Computed properties of K2CaCl4 (C2/m)

K2CaCl4 was derived from Li2CaBr4 (C2/m) by replacing Br by Cl, then replacing Li by K.

How was it computed?
r2SCAN: meta-GGA DFT (our DFT code), gave the structure
G0W0@r2SCAN: many-body GW (VASP), at the r2SCAN geometry
PBEsol: plane-wave DFT (our DFT code), relaxed for itself

Computing times, on virtual CPUs of a shared AMD EPYC server
Method | k-points | One run
r2SCAN (our DFT code) | 6×6×4 | 50 s on 1 CPU
PBEsol (our DFT code) | 6×6×4 | 26 s on 1 CPU
r2SCAN+D3(BJ) (our DFT code) | 6×6×4 | 29 s on 1 CPU
DD-RSH-CAM (our DFT code) | 3×3×2 | 58 s on 1 CPU
HSE06 (our DFT code) | 4×4×3 | 51 s on 1 CPU
HSE06 (VASP) | 3×3×2 | not given
G0W0@r2SCAN (VASP) | 4×4×2 | not given
One run is the wall time to compute the 7-atom cell from scratch, at fixed geometry with those k-points, plus any analysis of its bands, orbitals and charges, which differs between methods. One run of DD-RSH-CAM (our DFT code) leaves out the run for its permittivity. Semilocal runs correct the energies, forces and stresses of HSE06 (our DFT code) for a coarse k-mesh, and a single run's time leaves them out.

An atom moved by 1.3 Å as the cell relaxed, so its bonds may not be those that it was built with. The cell's proportions changed by 44% as it relaxed. The G0W0@r2SCAN gap is rough, as its basis and k-mesh aren't fully converged.

Where are the atoms?
The crystal is monoclinic (C2/m). Its primitive cell in POSCAR format:
K2CaCl4
1.0
6.5656 -2.0366 -1.1897
6.5656 2.0366 -1.1897
-2.7417 0 8.0365
K Ca Cl
2 1 4
Direct
0.3526 0.3526 0.3208
0.6474 0.6474 0.6792
0 0 0
0.0554 0.0554 0.35
0.9446 0.9446 0.65
0.3437 0.3437 0.9317
0.6563 0.6563 0.0683

What does the calculation predict?
Band gap (eV): r2SCAN gives 5.77, G0W0@r2SCAN gives 8.17, PBEsol gives 5.06
Formation energy (eV/atom): r2SCAN gives −2.456, PBEsol gives −2.202
Volume per atom (Å³): r2SCAN gives 28.81, PBEsol gives 28.26
Mean static permittivity: r2SCAN gives 6.2, PBEsol gives 6.6
Bulk modulus (GPa): PBEsol gives 17

In r2SCAN the gap is indirect; the valence edge is mainly Cl p; the conduction edge is mainly Ca d.

What is known of its stability?
At 0 K, r2SCAN finds no imaginary vibration at the zone centre, though the machine-learned potential MACE-MPA-0 finds it unstable, with imaginary vibration in a supercell of 56 atoms (down to 30i cm⁻¹).